Relaxed structures: MgZn6Se7

One point defect at a time was put into MgZn6Se7: Se vacancy (site 1 of 7); Se vacancy (site 7 of 7); H interstitial. The perfect cell has 42 atoms. Its lattice was held, and the atoms relaxed.

A neutral Se vacancy (site 1 of 7) in MgZn6Se7 (R3m), 42-atom cell, relaxed in r2SCAN:
41
Lattice="-6.0441 -3.4896 0 -6.0441 3.4896 0 -2.0147 -1.1632 -23.1104" pbc="T T T"
Zn -9.596 -0.888 -22.982
Se -5.964 -1.041 -20.856
Se -7.913 2.335 -20.856
Se -9.97 -1.103 -20.636
Zn -5.992 -3.381 -19.984
Zn -3.909 -0.009 -19.984
Zn -7.906 0.088 -19.853
Se -5.988 -3.438 -17.492
Se -3.956 0.022 -17.492
Se -7.991 0.039 -17.413
Zn -8.002 -2.306 -16.616
Zn -3.984 -2.287 -16.616
Zn -5.963 1.21 -16.637
Se -6.016 1.179 -14.16
Se -8.042 -2.316 -14.146
Se -4.012 -2.316 -14.146
Zn -10.059 -1.155 -13.298
Zn -6.029 -1.15 -13.314
Zn -8.039 2.333 -13.314
Se -10.111 -1.185 -10.827
Se -6.076 -1.178 -10.844
Se -8.087 2.306 -10.844
Mg -6.086 -3.502 -9.841
Mg -8.095 -0.021 -9.848
Mg -4.061 -0.03 -9.841
Se -6.186 -3.532 -7.231
Se -8.165 -0.061 -7.242
Se -4.137 -0.101 -7.231
Zn -6.133 1.112 -6.422
Zn -8.224 -2.369 -6.349
Zn -10.193 1.042 -6.349
Se -6.158 1.098 -3.966
Se -8.298 -2.366 -3.871
Se -10.227 0.976 -3.871
Zn -6.201 -1.238 -3.227
Zn -8.202 2.228 -3.227
Zn -4.281 2.181 -2.672
Se -5.933 -1.216 -0.79
Se -2.005 -1.04 -0.79
Zn -4.163 0.521 -0.286
Zn -5.66 3.113 -0.286

A neutral Se vacancy (site 1 of 7) in MgZn6Se7 (R3m), 42-atom cell, relaxed in PBEsol:
41
Lattice="-6.0129 -3.4716 0 -6.0129 3.4716 0 -2.0043 -1.1572 -22.9935" pbc="T T T"
Zn -9.534 -0.876 -22.865
Se -5.931 -1.032 -20.767
Se -7.868 2.323 -20.767
Se -9.915 -1.096 -20.527
Zn -5.96 -3.359 -19.895
Zn -3.884 -0.011 -19.895
Zn -7.861 0.09 -19.762
Se -5.956 -3.417 -17.417
Se -3.933 0.022 -17.417
Se -7.947 0.041 -17.333
Zn -5.928 1.206 -16.568
Zn -7.959 -2.293 -16.544
Zn -3.961 -2.275 -16.544
Se -7.997 -2.302 -14.088
Se -3.988 -2.303 -14.088
Se -5.981 1.176 -14.104
Zn -5.994 -1.141 -13.263
Zn -7.994 2.323 -13.263
Zn -10.004 -1.147 -13.244
Se -10.057 -1.178 -10.788
Se -6.042 -1.17 -10.808
Se -8.043 2.296 -10.808
Mg -6.053 -3.481 -9.78
Mg -8.051 -0.02 -9.789
Mg -4.037 -0.03 -9.78
Se -6.166 -3.516 -7.17
Se -8.129 -0.064 -7.182
Se -4.124 -0.11 -7.17
Zn -6.107 1.103 -6.372
Zn -8.193 -2.36 -6.295
Zn -10.149 1.028 -6.295
Se -6.13 1.089 -3.928
Se -8.272 -2.355 -3.83
Se -10.184 0.957 -3.83
Zn -6.179 -1.237 -3.199
Zn -8.169 2.21 -3.199
Zn -4.268 2.164 -2.63
Se -5.886 -1.218 -0.778
Se -1.994 -1.017 -0.778
Zn -4.143 0.532 -0.293
Zn -5.62 3.089 -0.293

A neutral Se vacancy (site 7 of 7) in MgZn6Se7 (R3m), 42-atom cell, relaxed in r2SCAN:
41
Lattice="-6.0441 -3.4896 0 -6.0441 3.4896 0 -2.0147 -1.1632 -23.1104" pbc="T T T"
Zn -6.195 -1.235 -23.078
Zn -8.196 2.232 -23.078
Zn -10.319 -1.305 -22.523
Se -5.926 -1.212 -20.642
Se -1.998 -1.036 -20.642
Zn -10.2 -2.965 -20.137
Zn -11.698 -0.372 -20.137
Zn -7.575 0.279 -19.724
Se -11.936 0.012 -17.597
Se -3.943 0.126 -17.597
Se -7.949 0.064 -17.378
Zn -7.932 -2.332 -16.724
Zn -3.971 -2.214 -16.724
Zn -5.885 1.255 -16.595
Se -7.978 -2.3 -14.234
Se -3.966 -2.27 -14.234
Se -5.969 1.207 -14.155
Zn -9.985 -1.112 -13.381
Zn -5.98 -1.138 -13.358
Zn -1.961 -1.12 -13.358
Se -6.029 -1.153 -10.889
Se -10.044 -1.146 -10.906
Se -8.043 2.335 -10.889
Mg -12.069 0.004 -9.906
Mg -8.045 0.008 -9.886
Mg -4.016 0.015 -9.906
Se -12.15 -0.04 -7.298
Se -8.129 -0.041 -7.277
Se -4.095 -0.034 -7.298
Zn -8.124 -2.378 -6.428
Zn -4.106 -2.357 -6.428
Zn -6.115 1.122 -6.434
Se -8.16 -2.422 -3.957
Se -4.162 -2.366 -3.957
Se -6.141 1.107 -3.967
Zn -10.154 -1.21 -3.166
Zn -6.199 -1.202 -3.096
Zn -8.17 2.212 -3.096
Se -4.136 2.265 -0.707
Se -6.277 -1.199 -0.614
Se -8.206 2.143 -0.614

A neutral Se vacancy (site 7 of 7) in MgZn6Se7 (R3m), 42-atom cell, relaxed in PBEsol:
41
Lattice="-6.0129 -3.4716 0 -6.0129 3.4716 0 -2.0043 -1.1572 -22.9935" pbc="T T T"
Zn -6.171 -1.233 -22.956
Zn -8.162 2.215 -22.956
Zn -10.272 -1.302 -22.387
Se -5.879 -1.214 -20.535
Se -1.986 -1.013 -20.535
Zn -10.148 -2.935 -20.05
Zn -11.625 -0.378 -20.05
Zn -7.523 0.285 -19.629
Se -11.869 0.013 -17.53
Se -3.919 0.129 -17.53
Se -7.904 0.066 -17.291
Zn -7.886 -2.321 -16.658
Zn -3.949 -2.197 -16.658
Zn -5.85 1.251 -16.526
Se -7.932 -2.287 -14.181
Se -3.943 -2.254 -14.181
Se -5.934 1.203 -14.097
Zn -9.928 -1.103 -13.335
Zn -5.946 -1.13 -13.308
Zn -1.948 -1.113 -13.308
Se -9.988 -1.138 -10.875
Se -5.996 -1.145 -10.855
Se -7.999 2.323 -10.855
Mg -12.002 0.005 -9.852
Mg -3.992 0.018 -9.852
Mg -8.001 0.009 -9.826
Se -12.093 -0.043 -7.243
Se -8.094 -0.044 -7.217
Se -4.08 -0.037 -7.243
Zn -8.087 -2.37 -6.378
Zn -4.092 -2.347 -6.378
Zn -6.088 1.114 -6.385
Se -8.122 -2.415 -3.921
Se -4.148 -2.355 -3.921
Se -6.112 1.1 -3.931
Zn -10.103 -1.204 -3.137
Zn -6.174 -1.197 -3.064
Zn -8.132 2.195 -3.064
Se -4.117 2.252 -0.691
Se -6.259 -1.193 -0.595
Se -8.172 2.119 -0.595

A neutral H interstitial in MgZn6Se7 (R3m), 42-atom cell, spin-polarized, relaxed in r2SCAN:
43
Lattice="-6.0441 -3.4896 0 -6.0441 3.4896 0 -2.0147 -1.1632 -23.1104" pbc="T T T"
Zn -8.059 -4.6 -23.102
Zn -10.074 -1.109 -23.102
Zn -6.042 -1.108 -23.102
Se -10.079 -1.106 -20.647
Se -6.039 -1.106 -20.647
Se -2.015 -1.115 -20.647
Zn -6.052 -3.431 -19.846
Zn -8.059 0.045 -19.846
Zn -4.022 0.059 -19.846
Se -6.058 -3.428 -17.397
Se -8.059 0.039 -17.397
Se -4.016 0.062 -17.397
Zn -4.03 -2.272 -16.617
Zn -6.044 1.217 -16.617
Zn -8.059 -2.272 -16.526
Se -4.03 -2.272 -14.188
Se -6.044 1.217 -14.188
Se -8.059 -2.272 -14.062
Zn -2.015 -1.155 -13.309
Zn -10.113 -1.086 -13.309
Zn -6.005 -1.087 -13.309
Se -10.341 -0.955 -10.908
Se -5.777 -0.955 -10.908
Se -8.059 2.072 -10.908
Mg -6.389 -3.237 -9.874
Mg -8.059 -0.344 -9.874
Mg -3.685 0.253 -9.874
H -8.059 -2.272 -9.474
Se -6.039 -3.438 -7.296
Se -8.059 0.06 -7.296
Se -4.034 0.052 -7.296
Zn -8.058 -2.272 -6.497
Zn -4.029 -2.272 -6.508
Zn -6.044 1.217 -6.508
Se -8.058 -2.272 -4.029
Se -4.03 -2.272 -4.04
Se -6.044 1.217 -4.04
Zn -10.074 -1.109 -3.25
Zn -6.043 -1.109 -3.247
Zn -2.014 -1.109 -3.25
Se -10.074 -1.108 -0.788
Se -6.043 -1.108 -0.785
Se -2.015 -1.11 -0.788

A neutral H interstitial in MgZn6Se7 (R3m), 42-atom cell, spin-polarized, relaxed in PBEsol:
43
Lattice="-6.0129 -3.4716 0 -6.0129 3.4716 0 -2.0043 -1.1572 -22.9935" pbc="T T T"
Zn -8.018 -4.576 -22.985
Zn -10.023 -1.104 -22.985
Zn -6.011 -1.102 -22.985
Se -10.027 -1.101 -20.543
Se -6.008 -1.1 -20.543
Se -2.005 -1.109 -20.543
Zn -6.021 -3.413 -19.749
Zn -8.017 0.045 -19.749
Zn -4.001 0.058 -19.747
Se -6.026 -3.411 -17.313
Se -8.018 0.039 -17.313
Se -3.996 0.061 -17.312
Zn -8.017 -2.261 -16.451
Zn -4.009 -2.261 -16.537
Zn -6.013 1.211 -16.537
Se -4.009 -2.261 -14.12
Se -6.013 1.211 -14.12
Se -8.017 -2.261 -14.001
Zn -10.057 -1.083 -13.253
Zn -5.978 -1.083 -13.252
Zn -2.005 -1.144 -13.253
Se -10.283 -0.954 -10.863
Se -5.753 -0.953 -10.863
Se -8.018 2.067 -10.863
Mg -6.341 -3.228 -9.826
Mg -8.017 -0.325 -9.826
Mg -3.68 0.244 -9.826
H -8.016 -2.26 -9.393
Se -6.01 -3.419 -7.248
Se -8.017 0.057 -7.248
Se -4.01 0.053 -7.248
Zn -8.016 -2.26 -6.452
Zn -4.008 -2.26 -6.471
Zn -6.013 1.211 -6.471
Se -8.017 -2.26 -4
Se -4.009 -2.26 -4.016
Se -6.013 1.211 -4.016
Zn -10.023 -1.102 -3.23
Zn -6.011 -1.102 -3.227
Zn -2.004 -1.105 -3.23
Se -10.023 -1.103 -0.782
Se -6.011 -1.102 -0.778
Se -2.004 -1.105 -0.782
